Relaxed structures: W3MoO12

In W3MoO12, every W atom was replaced by Cr, Te or Re. Each began in the structure of W3MoO12, and the atoms and the lattice relaxed within its symmetry.

W3MoO12 (P4), relaxed in PBE:
{"group": "P4", "cell": {"a": 5.291, "c": 8.121}, "sites": [["Mo", "1b", 0.5, 0.5, 0.7881], ["O", "1a", 0, 0, 0.4981], ["O", "1a", 0, 0, 0.998], ["O", "1b", 0.5, 0.5, 0.0001], ["O", "1b", 0.5, 0.5, 0.5015], ["O", "4d", 0.2201, 0.7198, 0.2493], ["O", "4d", 0.221, 0.2796, 0.7507], ["W", "1a", 0, 0, 0.2131], ["W", "1a", 0, 0, 0.7135], ["W", "1b", 0.5, 0.5, 0.2877]]}

Te3MoO12 (P4/m), unstable to distortion according to a learned potential, relaxed in PBE:
{"group": "P4/m", "cell": {"a": 5.287, "c": 7.649}, "sites": [["Mo", "1d", 0.5, 0.5, 0.5], ["O", "2g", 0, 0, 0.2501], ["O", "2h", 0.5, 0.5, 0.2514], ["O", "4j", 0.1791, 0.6791, 0], ["O", "4k", 0.199, 0.3033, 0.5], ["Te", "1a", 0, 0, 0], ["Te", "1b", 0, 0, 0.5], ["Te", "1c", 0.5, 0.5, 0]]}

Re3MoO12 (P4/mmm), relaxed in PBE:
{"group": "P4/mmm", "cell": {"a": 5.352, "c": 7.568}, "sites": [["Mo", "1d", 0.5, 0.5, 0.5], ["O", "2g", 0, 0, 0.2489], ["O", "2h", 0.5, 0.5, 0.2468], ["O", "4j", 0.2497, 0.2497, 0], ["O", "4k", 0.2475, 0.2475, 0.5], ["Re", "1a", 0, 0, 0], ["Re", "1b", 0, 0, 0.5], ["Re", "1c", 0.5, 0.5, 0]]}

Te3MoO12 (P4), held on the lattice of W3MoO12, relaxed in PBE:
{"group": "P4", "cell": {"a": 5.291, "c": 8.123}, "sites": [["Mo", "1b", 0.5, 0.5, 0.776], ["O", "1a", 0, 0, 0.0003], ["O", "1a", 0, 0, 0.4951], ["O", "1b", 0.5, 0.5, 0.5049], ["O", "1b", 0.5, 0.5, 0.9906], ["O", "4d", 0.1836, 0.6782, 0.2377], ["O", "4d", 0.2014, 0.3013, 0.747], ["Te", "1a", 0, 0, 0.2551], ["Te", "1a", 0, 0, 0.7578], ["Te", "1b", 0.5, 0.5, 0.2815]]}
